Relaxed structures: SnGeBi4Se8

Biaxial strain was applied to a sheet of SnGeBi4Se8 in its plane. Positive strain is tensile. Only the atoms relaxed in the strained cells.

A sheet of SnGeBi4Se8, -1.2% biaxial strain in its plane, relaxed in r2SCAN (VASP):
14
Lattice="7.0251 0 0 0 4.0566 0 0 0 23.7099" pbc="T T F"
Se 7.019 0 6.343
Se 3.514 2.028 6.338
Bi 2.341 0 7.934
Bi 5.852 2.028 7.94
Se 4.674 0 9.934
Se 1.173 2.028 9.922
Bi 0.001 0 11.892
Bi 3.508 2.028 11.922
Se 2.328 0 13.539
Se 5.861 2.028 13.519
Sn 4.676 0 16.101
Ge 1.198 2.028 16.176
Se 0.105 0 17.448
Se 3.413 2.028 17.502

A sheet of SnGeBi4Se8, -1.2% biaxial strain in its plane, relaxed in PBEsol (GPAW):
14
Lattice="6.9755 0 0 0 4.034 0 0 0 23.7099" pbc="T T F"
Se 6.964 0 6.493
Se 3.488 2.017 6.484
Bi 2.325 0 8.08
Bi 5.811 2.017 8.092
Se 4.638 0 10.067
Se 1.164 2.017 10.052
Bi 0.001 0 11.981
Bi 3.482 2.017 12.014
Se 5.82 2.017 13.639
Se 2.31 0 13.66
Sn 4.648 0 15.819
Ge 1.19 2.017 15.825
Se 0.127 0 17.112
Se 3.373 2.017 17.194

A sheet of SnGeBi4Se8, +1.2% biaxial strain in its plane, relaxed in r2SCAN (VASP):
14
Lattice="7.1958 0 0 0 4.1551 0 0 0 23.7099" pbc="T T F"
Se 7.191 0 6.514
Se 3.598 2.078 6.512
Bi 2.399 0 8.057
Bi 5.995 2.078 8.054
Se 4.789 0 10.016
Se 1.2 2.078 10.011
Bi 0 0 11.937
Bi 3.592 2.078 11.946
Se 2.389 0 13.523
Se 5.996 2.078 13.511
Sn 4.79 0 15.942
Ge 1.229 2.078 15.993
Se 0.12 0 17.217
Se 3.484 2.078 17.278

A sheet of SnGeBi4Se8, +1.2% biaxial strain in its plane, relaxed in PBEsol (GPAW):
14
Lattice="7.145 0 0 0 4.132 0 0 0 23.7099" pbc="T T F"
Se 7.135 0 6.633
Se 3.569 2.066 6.629
Bi 2.379 0 8.176
Bi 5.95 2.066 8.176
Se 4.754 0 10.111
Se 1.19 2.066 10.104
Bi 0 0 11.993
Bi 3.566 2.066 12.003
Se 2.371 0 13.601
Se 5.954 2.066 13.589
Sn 4.764 0 15.738
Ge 1.223 2.066 15.729
Se 0.14 0 16.975
Se 3.448 2.066 17.056

A sheet of SnGeBi4Se8, +2.4% biaxial strain in its plane, relaxed in r2SCAN (VASP):
14
Lattice="7.2811 0 0 0 4.2044 0 0 0 23.7099" pbc="T T F"
Se 7.274 0 6.592
Se 3.637 2.102 6.59
Bi 2.424 0 8.108
Bi 6.062 2.102 8.102
Se 4.846 0 10.048
Se 1.212 2.102 10.045
Bi 0 0 11.946
Bi 3.634 2.102 11.946
Se 2.42 0 13.501
Se 6.063 2.102 13.493
Sn 4.85 0 15.885
Ge 1.25 2.102 15.93
Se 0.131 0 17.131
Se 3.524 2.102 17.194

A sheet of SnGeBi4Se8, +2.4% biaxial strain in its plane, relaxed in PBEsol (GPAW):
14
Lattice="7.2297 0 0 0 4.181 0 0 0 23.7099" pbc="T T F"
Se 7.22 0 6.702
Se 3.611 2.09 6.699
Bi 2.407 0 8.221
Bi 6.02 2.09 8.217
Se 4.811 0 10.132
Se 1.203 2.09 10.129
Bi -0.001 0 11.998
Bi 3.608 2.09 11.999
Se 2.401 0 13.572
Se 6.021 2.09 13.563
Sn 4.821 0 15.697
Ge 1.24 2.09 15.683
Se 0.145 0 16.909
Se 3.487 2.09 16.99
